Relaxed structures: Ta2Cr3NbC6

A uniaxial stress strained Ta2Cr3NbC6 along [010]. Positive strain is tensile. Indices refer to the conventional cell of the ordered crystal (Pmmm). The atoms and the rest of the lattice relaxed, so that the only stress is the imposed one.

Ta2Cr3NbC6 (Pmmm), -0.75% uniaxial strain along [010], spin-polarized, relaxed in PBEsol (Quantum ESPRESSO):
{"group": "Pmmm", "cell": {"a": 3.061, "b": 4.257, "c": 9.181}, "sites": [["C", "1d", 0.5, 0, 0.5], ["C", "1e", 0, 0.5, 0], ["C", "2r", 0, 0.5, 0.3323], ["C", "2s", 0.5, 0, 0.1669], ["Cr", "1a", 0, 0, 0], ["Cr", "2q", 0, 0, 0.3346], ["Nb", "1h", 0.5, 0.5, 0.5], ["Ta", "2t", 0.5, 0.5, 0.1668]]}

Ta2Cr3NbC6 (Pmmm), +0.75% uniaxial strain along [010], spin-polarized, relaxed in PBEsol (Quantum ESPRESSO):
{"group": "Pmmm", "cell": {"a": 3.055, "b": 4.321, "c": 9.163}, "sites": [["C", "1d", 0.5, 0, 0.5], ["C", "1e", 0, 0.5, 0], ["C", "2r", 0, 0.5, 0.3322], ["C", "2s", 0.5, 0, 0.1669], ["Cr", "1a", 0, 0, 0], ["Cr", "2q", 0, 0, 0.3348], ["Nb", "1h", 0.5, 0.5, 0.5], ["Ta", "2t", 0.5, 0.5, 0.1668]]}

Ta2Cr3NbC6 (Pmmm), +1.5% uniaxial strain along [010], spin-polarized, relaxed in PBEsol (Quantum ESPRESSO):
{"group": "Pmmm", "cell": {"a": 3.052, "b": 4.353, "c": 9.154}, "sites": [["C", "1d", 0.5, 0, 0.5], ["C", "1e", 0, 0.5, 0], ["C", "2r", 0, 0.5, 0.3322], ["C", "2s", 0.5, 0, 0.167], ["Cr", "1a", 0, 0, 0], ["Cr", "2q", 0, 0, 0.3348], ["Nb", "1h", 0.5, 0.5, 0.5], ["Ta", "2t", 0.5, 0.5, 0.1669]]}

Ta2Cr3NbC6 (Pmmm), +1.5% uniaxial strain along [010], other dimensions held, spin-polarized, relaxed in PBEsol (Quantum ESPRESSO):
{"group": "Pmmm", "cell": {"a": 3.058, "b": 4.353, "c": 9.172}, "sites": [["C", "1d", 0.5, 0, 0.5], ["C", "1e", 0, 0.5, 0], ["C", "2r", 0, 0.5, 0.3322], ["C", "2s", 0.5, 0, 0.1669], ["Cr", "1a", 0, 0, 0], ["Cr", "2q", 0, 0, 0.3348], ["Nb", "1h", 0.5, 0.5, 0.5], ["Ta", "2t", 0.5, 0.5, 0.1669]]}
